Relaxed structures: W2S3Se

In W2S3Se, every W atom was replaced by Mo or Sn. Each began in the structure of W2S3Se, and the atoms and the lattice relaxed within its symmetry.

Mo2S3Se (P3m1), relaxed in r2SCAN+D3(BJ) (VASP):
{"group": "P3m1", "cell": {"a": 3.201, "c": 12.49}, "sites": [["Mo", "1b", "1/3", "2/3", 0.2472], ["Mo", "1c", "2/3", "1/3", 0.7575], ["S", "1b", "1/3", "2/3", 0.88], ["S", "1c", "2/3", "1/3", 0.1236], ["S", "1c", "2/3", "1/3", 0.3707], ["Se", "1b", "1/3", "2/3", 0.621]]}

Sn2S3Se (P3m1), unstable to distortion according to a learned potential, relaxed in r2SCAN+D3(BJ) (VASP):
{"group": "P3m1", "cell": {"a": 3.617, "c": 12.419}, "sites": [["S", "1b", "1/3", "2/3", 0.8852], ["S", "1c", "2/3", "1/3", 0.1178], ["S", "1c", "2/3", "1/3", 0.3748], ["Se", "1b", "1/3", "2/3", 0.6182], ["Sn", "1b", "1/3", "2/3", 0.246], ["Sn", "1c", "2/3", "1/3", 0.7581]]}

Sn2S3Se (P3m1), held on the lattice of W2S3Se, relaxed in r2SCAN+D3(BJ) (VASP):
{"group": "P3m1", "cell": {"a": 3.2, "c": 12.565}, "sites": [["S", "1b", "1/3", "2/3", 0.8954], ["S", "1c", "2/3", "1/3", 0.1138], ["S", "1c", "2/3", "1/3", 0.3796], ["Se", "1b", "1/3", "2/3", 0.6016], ["Sn", "1b", "1/3", "2/3", 0.2464], ["Sn", "1c", "2/3", "1/3", 0.7633]]}

Sn2S3Se (P3m1), held on the lattice of W2S3Se, relaxed in PBE+D3(BJ) (VASP):
{"group": "P3m1", "cell": {"a": 3.184, "c": 12.293}, "sites": [["S", "1b", "1/3", "2/3", 0.9094], ["S", "1c", "2/3", "1/3", 0.1065], ["S", "1c", "2/3", "1/3", 0.3925], ["Se", "1b", "1/3", "2/3", 0.5774], ["Sn", "1b", "1/3", "2/3", 0.2473], ["Sn", "1c", "2/3", "1/3", 0.7669]]}
